Relaxed structures: Al4P3As

Shear strain was applied to Al4P3As between [0001] and [11-20]. The strain is the decrease of the right angle between them, in hundredths of a radian. Indices refer to the conventional cell of the ordered crystal (R3m). On the cubic axes of the simpler crystal in which P and As aren't told apart, [0001] is of the type <111> and [11-20] is of the type <110>. Only the atoms relaxed in the strained cells.

Al4P3As (R3m), relaxed in PBE (VASP):
{"group": "R3m", "cell": {"a": 3.932, "c": 38.531}, "sites": [["Al", "3a", 0, 0, 0.2506], ["Al", "3a", 0, 0, 0.502], ["Al", "3a", 0, 0, 0.748], ["Al", "3a", 0, 0, 0.9994], ["As", "3a", 0, 0, 0.4377], ["P", "3a", 0, 0, 0.1887], ["P", "3a", 0, 0, 0.6862], ["P", "3a", 0, 0, 0.9374]]}

Al4P3As (R3m), relaxed in PBE+D3(BJ) (CP2K):
{"group": "R3m", "cell": {"a": 3.895, "c": 38.175}, "sites": [["Al", "3a", 0, 0, 0.2506], ["Al", "3a", 0, 0, 0.502], ["Al", "3a", 0, 0, 0.748], ["Al", "3a", 0, 0, 0.9993], ["As", "3a", 0, 0, 0.4378], ["P", "3a", 0, 0, 0.1887], ["P", "3a", 0, 0, 0.6861], ["P", "3a", 0, 0, 0.9374]]}

Al4P3As (R3m), +1.5% shear strain between [0001] and [11-20], relaxed in PBE (VASP):
8
Lattice="-0.0147 -1.9661 3.4054 -0.0147 -1.9661 -3.4054 12.8585 2.0624 -1.1351" pbc="T T T"
As 8.821 0.072 -2.27
Al 3.172 -1.946 -1.135
P 5.558 -1.924 -1.135
Al 0.024 -0.002 0
P 2.41 0.021 0
Al 9.709 0.071 0
P 12.093 0.095 0
Al 6.332 -1.925 1.135

Al4P3As (R3m), +1.5% shear strain between [0001] and [11-20], relaxed in PBE+D3(BJ) (CP2K):
8
Lattice="-0.0146 -1.9476 3.3733 -0.0146 -1.9476 -3.3733 12.7395 2.043 -1.1244" pbc="T T T"
As 8.738 0.072 -2.249
Al 3.142 -1.928 -1.124
P 5.506 -1.906 -1.124
Al 0.025 -0.002 0
P 2.389 0.021 0
Al 9.621 0.07 0
P 11.983 0.095 0
Al 6.272 -1.907 1.124

Al4P3As (R3m), +3% shear strain between [0001] and [11-20], relaxed in PBE (VASP):
8
Lattice="-0.0295 -1.9661 3.4054 -0.0295 -1.9661 -3.4054 12.8733 2.1588 -1.1351" pbc="T T T"
As 8.821 0.144 -2.27
Al 3.158 -1.926 -1.135
P 5.544 -1.882 -1.135
Al 0.025 -0.003 0
P 2.41 0.042 0
Al 9.709 0.141 0
P 12.093 0.191 0
Al 6.317 -1.884 1.135

Al4P3As (R3m), +3% shear strain between [0001] and [11-20], relaxed in PBE+D3(BJ) (CP2K):
8
Lattice="-0.0292 -1.9476 3.3733 -0.0292 -1.9476 -3.3733 12.7541 2.1384 -1.1244" pbc="T T T"
As 8.738 0.144 -2.249
Al 3.127 -1.908 -1.124
P 5.491 -1.864 -1.124
Al 0.025 -0.003 0
P 2.388 0.042 0
Al 9.621 0.14 0
P 11.983 0.19 0
Al 6.258 -1.867 1.125

Al4P3As (R3m), +4.5% shear strain between [0001] and [11-20], relaxed in PBE (VASP):
8
Lattice="-0.0442 -1.9661 3.4054 -0.0442 -1.9661 -3.4054 12.888 2.2551 -1.1351" pbc="T T T"
Al 6.347 0.124 -2.27
As 8.821 0.217 -2.27
Al 3.143 -1.906 -1.135
P 5.529 -1.84 -1.135
Al 0.025 -0.004 0
P 2.41 0.062 0
Al 9.71 0.212 0
P 12.092 0.286 0

Al4P3As (R3m), +4.5% shear strain between [0001] and [11-20], relaxed in PBE+D3(BJ) (CP2K):
8
Lattice="-0.0438 -1.9476 3.3733 -0.0438 -1.9476 -3.3733 12.7687 2.2338 -1.1244" pbc="T T T"
Al 6.287 0.121 -2.249
As 8.737 0.216 -2.249
Al 3.113 -1.888 -1.124
P 5.476 -1.823 -1.124
Al 0.025 -0.005 0
P 2.388 0.063 0
Al 9.621 0.21 0
P 11.983 0.285 0
